Relaxed structures: ThAl3

One point defect at a time was put into ThAl3: Al vacancy; Th-on-Al antisite; C interstitial. The perfect cell has 24 atoms. Its lattice was held, and the atoms relaxed.

A neutral Al vacancy in ThAl3 (P63/mmc), 24-atom cell, relaxed in r2SCAN:
23
Lattice="3.2705 -5.6646 -4.5776 -6.541 0 -4.5776 3.2705 5.6646 -4.5776" pbc="T T T"
Al -0.003 -1.569 -10.317
Al -1.356 0.794 -10.326
Al 1.341 0.794 -10.347
Th 0.047 -3.787 -8.013
Al -1.384 -0.809 -8.033
Al 1.361 -0.789 -8.03
Al 5.175 -0.741 -8.005
Al 0 1.557 -8.017
Th -3.27 1.905 -8.011
Th 3.224 1.878 -8.009
Al -1.905 4.923 -8.017
Al 1.93 -4.871 -5.675
Th -3.262 -1.891 -5.705
Th 3.262 -1.891 -5.739
Al 0 -1.583 -5.722
Al -5.185 0.794 -5.695
Al -1.364 0.77 -5.734
Al 1.364 0.77 -5.71
Th 0 3.75 -5.722
Al 3.273 4.095 -5.705
Al -1.361 -0.789 -3.414
Al 1.384 -0.809 -3.411
Al 0 1.557 -3.428

A neutral Al vacancy in ThAl3 (P63/mmc), 24-atom cell, relaxed in PBEsol:
23
Lattice="3.2314 -5.5969 -4.5904 -6.4628 0 -4.5904 3.2314 5.5969 -4.5904" pbc="T T T"
Al -1.366 0.795 -10.353
Al 1.346 0.791 -10.371
Al -0.002 -1.586 -10.335
Al -1.384 -0.801 -8.051
Th 0.036 -3.74 -8.027
Al 1.375 -0.793 -8.043
Al 5.087 -0.755 -8.023
Al 0.003 1.577 -8.039
Th -3.231 1.886 -8.033
Th 3.196 1.857 -8.039
Al -1.856 4.842 -8.044
Al 1.885 -4.806 -5.695
Th -3.225 -1.875 -5.742
Th 3.225 -1.875 -5.734
Al 0 -1.584 -5.738
Al -5.097 0.795 -5.713
Al -1.376 0.785 -5.749
Al 1.376 0.785 -5.727
Th 0 3.716 -5.738
Al 3.234 4.011 -5.732
Al -1.375 -0.793 -3.433
Al 1.384 -0.801 -3.425
Al -0.003 1.577 -3.437

A neutral Th-on-Al antisite in ThAl3 (P63/mmc), 24-atom cell, relaxed in r2SCAN:
24
Lattice="3.2705 -5.6646 -4.5776 -6.541 0 -4.5776 3.2705 5.6646 -4.5776" pbc="T T T"
Al -0.032 -1.587 -10.335
Al -1.395 0.78 -10.258
Al 1.396 0.785 -10.272
Th 0.121 -3.829 -8.058
Al 1.268 -0.832 -8.078
Al 5.213 -0.701 -8.06
Th -3.27 -3.48 -8.011
Al -1.464 -0.865 -8.034
Th 3.15 1.836 -7.964
Th -3.27 1.902 -8.011
Al -1.943 4.964 -7.962
Al -0.032 1.491 -7.949
Th 3.274 -1.862 -6.022
Al -5.146 0.78 -5.764
Al 1.875 -4.879 -5.75
Al 0 -1.656 -5.722
Al -1.361 0.708 -5.735
Al 1.361 0.708 -5.71
Th 0 3.727 -5.722
Al 3.303 4.078 -5.687
Th -3.274 -1.862 -5.422
Al 0.032 1.491 -3.495
Al 1.464 -0.865 -3.41
Al -1.268 -0.832 -3.366

A neutral Th-on-Al antisite in ThAl3 (P63/mmc), 24-atom cell, relaxed in PBEsol:
24
Lattice="3.2314 -5.5969 -4.5904 -6.4628 0 -4.5904 3.2314 5.5969 -4.5904" pbc="T T T"
Al -0.027 -1.596 -10.359
Al -1.4 0.785 -10.285
Al 1.416 0.794 -10.304
Th 0.107 -3.78 -8.083
Al -1.464 -0.858 -8.052
Al 1.284 -0.828 -8.098
Al 5.128 -0.721 -8.084
Th -3.231 -3.459 -8.033
Al -0.028 1.506 -7.974
Th 3.124 1.817 -7.983
Th -3.231 1.882 -8.033
Al -1.896 4.876 -7.982
Th 3.235 -1.843 -6.007
Al 1.816 -4.803 -5.762
Al -1.369 0.722 -5.755
Al -5.063 0.785 -5.781
Al 0 -1.662 -5.738
Al 1.369 0.722 -5.721
Th 0 3.683 -5.738
Al 3.258 4.001 -5.708
Th -3.235 -1.843 -5.469
Al 0.028 1.506 -3.502
Al 1.464 -0.858 -3.424
Al -1.284 -0.828 -3.378

A neutral C interstitial in ThAl3 (P63/mmc), 24-atom cell, relaxed in r2SCAN:
25
Lattice="3.2705 -5.6646 -4.5776 -6.541 0 -4.5776 3.2705 5.6646 -4.5776" pbc="T T T"
Al 0.068 -1.666 -10.293
Al -1.325 0.659 -10.256
Al 1.409 0.727 -10.298
Al -3.205 -4.225 -8.011
Th 0.059 -3.843 -7.994
Al 5.195 -0.86 -7.98
Al -1.264 -0.816 -8.011
Al 1.45 -0.837 -8.008
Al 0.075 1.544 -8.014
Th -3.223 1.842 -8.028
Th 3.391 1.871 -8.011
Al -1.822 4.765 -8.014
Al 1.941 -4.989 -5.76
Th -3.276 -1.974 -5.836
Al -0.016 -1.607 -5.765
Al -5.133 0.726 -5.722
Al 1.409 0.727 -5.724
Al -1.334 0.761 -5.729
Th 0.037 3.711 -5.722
Al 3.266 4.045 -5.684
Th 3.268 -1.98 -5.609
Al -1.342 -0.866 -3.464
C 2.267 -2.554 -3.433
Al 1.355 -0.793 -3.433
Al 0.02 1.575 -3.43

A neutral C interstitial in ThAl3 (P63/mmc), 24-atom cell, relaxed in PBEsol:
25
Lattice="3.2314 -5.5969 -4.5904 -6.4628 0 -4.5904 3.2314 5.5969 -4.5904" pbc="T T T"
Al 0.066 -1.679 -10.32
Al -1.332 0.665 -10.29
Al 1.423 0.727 -10.32
Th -3.183 1.821 -8.055
Al -3.148 -4.193 -8.031
Th 0.059 -3.796 -8.011
Al 5.096 -0.881 -7.997
Al -1.26 -0.813 -8.033
Al 1.467 -0.845 -8.023
Al 0.076 1.564 -8.044
Th 3.351 1.849 -8.033
Al -1.758 4.677 -8.043
Th -3.24 -1.953 -5.873
Al 1.895 -4.916 -5.772
Al -0.016 -1.615 -5.776
Al -5.036 0.738 -5.738
Al 1.415 0.74 -5.746
Al -1.346 0.768 -5.746
Th 0.037 3.667 -5.738
Al 3.228 3.971 -5.704
Th 3.225 -1.958 -5.603
Al -1.372 -0.871 -3.479
C 2.24 -2.524 -3.443
Al 1.331 -0.759 -3.445
Al 0.014 1.607 -3.433
